Relaxed structures: InGaN2

In InGaN2, every Ga atom was replaced by Al or Sc. Each began in the structure of InGaN2, and the atoms and the lattice relaxed within its symmetry.

InGaN2 (R3m), relaxed in MS2 (VASP):
{"group": "R3m", "cell": {"a": 3.347, "c": 16.582}, "sites": [["Ga", "3a", 0, 0, 0.9988], ["In", "3a", 0, 0, 0.4992], ["N", "3a", 0, 0, 0.368], ["N", "3a", 0, 0, 0.884]]}

InAlN2 (R3m), relaxed in MS2 (VASP):
{"group": "R3m", "cell": {"a": 3.295, "c": 16.444}, "sites": [["Al", "3a", 0, 0, 0.0008], ["In", "3a", 0, 0, 0.5015], ["N", "3a", 0, 0, 0.1134], ["N", "3a", 0, 0, 0.6343]]}

InScN2 (R3m), relaxed in MS2 (VASP):
{"group": "R3m", "cell": {"a": 3.51, "c": 16.998}, "sites": [["In", "3a", 0, 0, 0.5007], ["N", "3a", 0, 0, 0.1221], ["N", "3a", 0, 0, 0.6287], ["Sc", "3a", 0, 0, 0.9985]]}

InAlN2 (R3m), held on the lattice of InGaN2, relaxed in r2SCAN (VASP):
{"group": "R3m", "cell": {"a": 3.36, "c": 16.586}, "sites": [["Al", "3a", 0, 0, 0.9987], ["In", "3a", 0, 0, 0.4995], ["N", "3a", 0, 0, 0.3661], ["N", "3a", 0, 0, 0.8856]]}

InAlN2 (R3m), held on the lattice of InGaN2, relaxed in PBEsol (VASP):
{"group": "R3m", "cell": {"a": 3.35, "c": 16.547}, "sites": [["Al", "3a", 0, 0, 0.001], ["In", "3a", 0, 0, 0.5006], ["N", "3a", 0, 0, 0.1146], ["N", "3a", 0, 0, 0.6338]]}

InAlN2 (R3m), held on the lattice of InGaN2, relaxed in MS2 (VASP):
{"group": "R3m", "cell": {"a": 3.347, "c": 16.582}, "sites": [["Al", "3a", 0, 0, 0.9989], ["In", "3a", 0, 0, 0.4992], ["N", "3a", 0, 0, 0.3657], ["N", "3a", 0, 0, 0.8861]]}

InAlN2 (R3m), held on the lattice of InGaN2, relaxed in LDA (CP2K):
{"group": "R3m", "cell": {"a": 3.334, "c": 16.476}, "sites": [["Al", "3a", 0, 0, 0.9989], ["In", "3a", 0, 0, 0.4992], ["N", "3a", 0, 0, 0.3662], ["N", "3a", 0, 0, 0.8856]]}
